Crystal record: Co2SbO6 (P-31m)

Co2SbO6 was derived from Co2BiO6 (P-31m) by replacing Bi by Sb.

Structure relaxed by r2SCAN in the program VASP. Relaxed separately: PBEsol (VASP) and the machine-learned potential PET-OMat-S.

Computing times, on virtual CPUs of a shared Intel Xeon server
Method | k-points | One run
r2SCAN (VASP) | 7×7×7 | not given
r2SCAN (GPAW) | 7×7×7 | 3.3 min on 8 CPUs
PBEsol (VASP) | 7×7×7 | not given
r2SCAN-L (VASP) | 7×7×7 | not given
r2SCAN+rVV10 (VASP) | 7×7×7 | not given
HSE06 (VASP) | 4×4×4 | not given
PET-OMat-S | n/a | under 1 s on 1 CPU
One run is the wall time to compute the 9-atom cell from scratch, at fixed geometry with those k-points, plus any analysis of its bands, orbitals and charges, which differs between methods.

The density of states is a broadened average over interpolated bands, and can be 20% or more from the value at the Fermi level itself. The spins were started parallel, and another order may lie lower.

The crystal is trigonal (P-31m). Its primitive cell in POSCAR format:
Co2SbO6
1.0
4.7749 0 0
-2.3875 4.1352 0
0 0 4.2925
O Co Sb
6 2 1
Direct
0.351 0 0.2596
0.649 0 0.7404
0 0.351 0.2596
0 0.649 0.7404
0.649 0.649 0.2596
0.351 0.351 0.7404
0.3333 0.6667 0.5
0.6667 0.3333 0.5
0 0 0

Property | r2SCAN | PBEsol | PET-OMat-S
Formation energy (eV/atom) | −1.332 | −1.218 | n/a
Spin moment per atom (μB) | 0.11 | 0.11 | n/a
Volume per atom (Å³) | 9.42 | 9.46 | 9.73
Bulk modulus (GPa) | n/a | n/a | 203
Density of states at E_F (states/eV per atom) | 0.47 | 0.58 | n/a

It has no band gap in r2SCAN, and the states at the Fermi level are mainly Co d and O p. PBEsol+DMFT in the program w2dynamics has no result, as its self-consistent loop didn't settle.

At 0 K, PET-OMat-S finds no imaginary vibration in a supercell of 72 atoms.